Computed properties of NbCoB (P-62m)

NbCoB was modelled from NbFeB (P-62m) by replacing Fe by Co. Relaxed with PBE (GPAW) in place of PBE (Quantum ESPRESSO), this cell has proportions that differ by 2%, so its geometry is uncertain.

Quantum ESPRESSO relaxed the cell in PBE, with GBRV 1.5 ultrasoft PBE pseudopotentials, cutoffs of 40 Ry for the orbitals and 320 Ry for the density, and Gaussian smearing of 0.1 eV. A copy was also relaxed with the machine-learned potential PET-OMat-S and PBEsol (GPAW).

Computing times, on virtual CPUs of a shared server
Method | k-points | One run
PBE (Quantum ESPRESSO) | 6×6×9 | 1.7 min on 6 CPUs
PBEsol (GPAW) | 6×6×9 | not given
PET-OMat-S | n/a | under 1 s on 1 CPU
One run is the wall time to compute the 9-atom cell from scratch, at fixed geometry with those k-points, plus any analysis of its bands, orbitals and charges, which differs between methods.

The spins were started parallel, and another order may lie lower.

The crystal is hexagonal (P-62m). Its primitive cell in fractional coordinates:
a, b, c = 5.876, 5.876, 3.305 Å; α, β, γ = 90°, 90°, 120°
B 0.6667 0.3333 0
B 0.3333 0.6667 0
B 0 0 0.5
Co 0.7606 0.7606 0
Co 0.2394 0 0
Co 0 0.2394 0
Nb 0.4131 0.4131 0.5
Nb 0.5869 0 0.5
Nb 0 0.5869 0.5

Property | Method and value
Formation energy (eV/atom) | PBE gives −0.540, PET-OMat-S gives −0.522, PBEsol gives −0.618
Spin moment per atom (μB) | PBE gives 0.09, PBEsol gives 0.07
Volume per atom (Å³) | PBE gives 10.98, PET-OMat-S gives 11.06, PBEsol gives 10.70
Bulk modulus (GPa) | PET-OMat-S gives 249

It has no band gap in PBE, and the states at the Fermi level are mainly Co d and Nb d. In GPAW, PBE converged to another spin state. All-electron PW91 in the program Elk has no result, as it failed a test of convergence.

The measured lattice constant a is 5.953 Å (Wind et al., 2014), while PBE gives 5.876 Å. The measured lattice constant c is 3.248 Å (Wind et al., 2014), while PBE gives 3.305 Å. The measured volume per atom is 11.08 Å³ (Wind et al., 2014), while PBE gives 10.98 Å³.

At 0 K, PET-OMat-S finds no imaginary vibration in a supercell of 18 atoms.